Na2CuVF6 (P21/c)

The starting structure is that of NaCuF3 (P21/c), with the Cu on one of its sites replaced by V.

Method
VASP relaxed the atoms and the lattice in PBE+U, with PBE PAW potentials (F, Na_pv, V_pv, Cu), a 520 eV cutoff, Gaussian smearing of 0.05 eV, U = 3.25 eV on V d and 5×4×3 k-points along the computed cell's own vectors. r2SCAN was run once at that geometry, with no U, from the same starting spins. The spins are collinear and spin–orbit coupling is left out, so no moment has an orbital part. An atom's moment is the part within a sphere round it, so the atoms' moments needn't add up to the cell's. In a test, such moments on V to Ni lay typically 0.2 to 0.4 μB from measured ordered moments. In a test, a search of spin orders like the one below ended with antiparallel spins for three in four known antiferromagnets, and with parallel ones for seven in eight ferromagnets.

Computing times, on virtual CPUs of a shared Intel Xeon server
Method | k-points | Work | Runs | Total CPU time
PBE+U (VASP) | 5×4×3 | 1 cell of 20 atoms, relaxed | 7 | 5.1 h
r2SCAN (VASP) | 5×4×3 | 1 cell of 20 atoms, fixed geometry | 1 | 2.1 h
A total includes any relaxation, mostly from another method's geometry, and further runs for band edges, spin states, other properties or references, whose cells and meshes can differ.

The atoms moved far, or the cell changed much in shape, as it relaxed. So its bonds may not be those of the starting structure. The PBE+U formation energy is against the pure elements, each relaxed by the same method but with no U on V. It includes the fitted corrections of Wang et al. (2021) that the Materials Project uses: −0.462 eV for each F and −1.700 eV for each V. In a test on known compounds, such values lay typically 0.05 eV per atom from measured enthalpies, and over 0.18 in one case of ten. It doesn't show whether the crystal is stable against other compounds.

Structure
The crystal is monoclinic (P21/c). Its 20-atom cell in extended XYZ format, in Å:
20
Lattice="6.5398 0 -0.2674 0 6.5783 0 -6.5681 0 7.3996" pbc="T T T"
F -3.089 1.899 6.946
F 3.061 4.679 0.186
F 1.399 0.283 0.313
F -1.427 6.296 6.819
F -1.885 3.006 4.013
F 1.857 3.572 3.119
F 0.195 1.39 3.247
F -0.223 5.188 3.886
F -3.968 6.134 5.351
F 3.939 0.445 1.781
F 0.655 2.844 5.481
F -0.684 3.734 1.652
Na -3.545 3.568 5.486
Na 3.517 3.01 1.646
Na 0.233 0.279 5.346
Na -0.261 6.3 1.786
V 3.27 0 -0.134
V -0.014 3.289 3.566
Cu 0 3.289 0
Cu -3.284 0 3.7

Spin moments in μB, in the same order of atoms:
PBE+U: 0.00 0.00 0.00 0.00 0.00 0.00 0.00 0.00 0.00 0.00 0.00 0.00 0.00 0.00 0.00 0.00 1.90 1.90 0.00 0.00
r2SCAN: 0.00 0.00 0.00 0.00 0.00 0.00 0.00 0.00 0.01 0.01 0.01 0.01 0.00 0.00 0.00 0.00 1.87 1.87 0.00 0.00

Results
Net spin moment of the 20-atom cell: PBE+U gives 4.00 μB, r2SCAN gives 4.00 μB
Formation energy: PBE+U gives −2.746 eV/atom
Volume: PBE+U gives 15.34 Å³ per atom

In PBE+U the state given has parallel spins, and a gap at the computed k-points. Its spins started with sizes of 3 μB on V and 1 μB on Cu. The crystal was first relaxed from a start with parallel spins, and one other pattern of signs was then tried at that geometry. The first state is the one given. The other had antiparallel spins that cancel, and lay within 1 meV per atom of V of it, above or below. So small a difference leaves the true order open. The relaxation kept the symmetry of the atoms and their starting spins. Any distortions of under 0.02 Å were then averaged out.